Relaxed structures: Al2NP

Biaxial strain was applied to Al2NP in the (001) plane. Positive strain is tensile. Indices refer to the conventional cell of the ordered crystal (Pmn21). The atoms and the rest of the lattice relaxed, so that the only stress is the imposed one.

Al2NP (Pmn21), -2% biaxial strain in the (001) plane, relaxed in r2SCAN (VASP):
{"group": "Pmn2_1", "cell": {"a": 3.356, "b": 6.047, "c": 5.593}, "sites": [["Al", "2a", 0, 0.0446, 0.9624], ["Al", "2a", 0, 0.3725, 0.5375], ["N", "2a", 0, 0.0684, 0.6119], ["P", "2a", 0, 0.3941, 0.1282]]}

Al2NP (Pmn21), -2% biaxial strain in the (001) plane, relaxed in PBEsol (VASP):
{"group": "Pmn2_1", "cell": {"a": 3.352, "b": 6.073, "c": 5.569}, "sites": [["Al", "2a", 0, 0.0409, 0.9601], ["Al", "2a", 0, 0.373, 0.5416], ["N", "2a", 0, 0.068, 0.6106], ["P", "2a", 0, 0.3904, 0.1278]]}

Al2NP (Pmn21), -1% biaxial strain in the (001) plane, relaxed in r2SCAN (VASP):
{"group": "Pmn2_1", "cell": {"a": 3.39, "b": 6.109, "c": 5.563}, "sites": [["Al", "2a", 0, 0.0452, 0.9637], ["Al", "2a", 0, 0.3721, 0.5387], ["N", "2a", 0, 0.0686, 0.6114], ["P", "2a", 0, 0.3953, 0.1262]]}

Al2NP (Pmn21), -1% biaxial strain in the (001) plane, relaxed in PBEsol (VASP):
{"group": "Pmn2_1", "cell": {"a": 3.386, "b": 6.135, "c": 5.535}, "sites": [["Al", "2a", 0, 0.0418, 0.9618], ["Al", "2a", 0, 0.3724, 0.5429], ["N", "2a", 0, 0.068, 0.61], ["P", "2a", 0, 0.392, 0.1253]]}

Al2NP (Pmn21), +1% biaxial strain in the (001) plane, relaxed in r2SCAN (VASP):
{"group": "Pmn2_1", "cell": {"a": 3.459, "b": 6.232, "c": 5.503}, "sites": [["Al", "2a", 0, 0.0464, 0.9659], ["Al", "2a", 0, 0.3714, 0.5413], ["N", "2a", 0, 0.069, 0.6104], ["P", "2a", 0, 0.3974, 0.1223]]}

Al2NP (Pmn21), +1% biaxial strain in the (001) plane, relaxed in PBEsol (VASP):
{"group": "Pmn2_1", "cell": {"a": 3.454, "b": 6.259, "c": 5.463}, "sites": [["Al", "2a", 0, 0.0433, 0.9648], ["Al", "2a", 0, 0.3713, 0.546], ["N", "2a", 0, 0.0681, 0.6087], ["P", "2a", 0, 0.3947, 0.1205]]}

Al2NP (Pmn21), +2% biaxial strain in the (001) plane, relaxed in r2SCAN (VASP):
{"group": "Pmn2_1", "cell": {"a": 3.493, "b": 6.294, "c": 5.472}, "sites": [["Al", "2a", 0, 0.047, 0.9669], ["Al", "2a", 0, 0.3712, 0.5428], ["N", "2a", 0, 0.0692, 0.6099], ["P", "2a", 0, 0.3983, 0.1204]]}

Al2NP (Pmn21), +2% biaxial strain in the (001) plane, relaxed in PBEsol (VASP):
{"group": "Pmn2_1", "cell": {"a": 3.488, "b": 6.321, "c": 5.425}, "sites": [["Al", "2a", 0, 0.0439, 0.9661], ["Al", "2a", 0, 0.3709, 0.548], ["N", "2a", 0, 0.0682, 0.6079], ["P", "2a", 0, 0.3959, 0.118]]}

Al2NP (Pmn21), +2% biaxial strain in the (001) plane, other dimensions held, relaxed in r2SCAN (VASP):
{"group": "Pmn2_1", "cell": {"a": 3.493, "b": 6.294, "c": 5.534}, "sites": [["Al", "2a", 0, 0.0475, 0.9664], ["Al", "2a", 0, 0.3715, 0.5405], ["N", "2a", 0, 0.0699, 0.6108], ["P", "2a", 0, 0.3985, 0.1223]]}

Al2NP (Pmn21), +2% biaxial strain in the (001) plane, other dimensions held, relaxed in PBEsol (VASP):
{"group": "Pmn2_1", "cell": {"a": 3.488, "b": 6.321, "c": 5.5}, "sites": [["Al", "2a", 0, 0.0447, 0.9655], ["Al", "2a", 0, 0.3712, 0.5448], ["N", "2a", 0, 0.0689, 0.6093], ["P", "2a", 0, 0.3962, 0.1205]]}
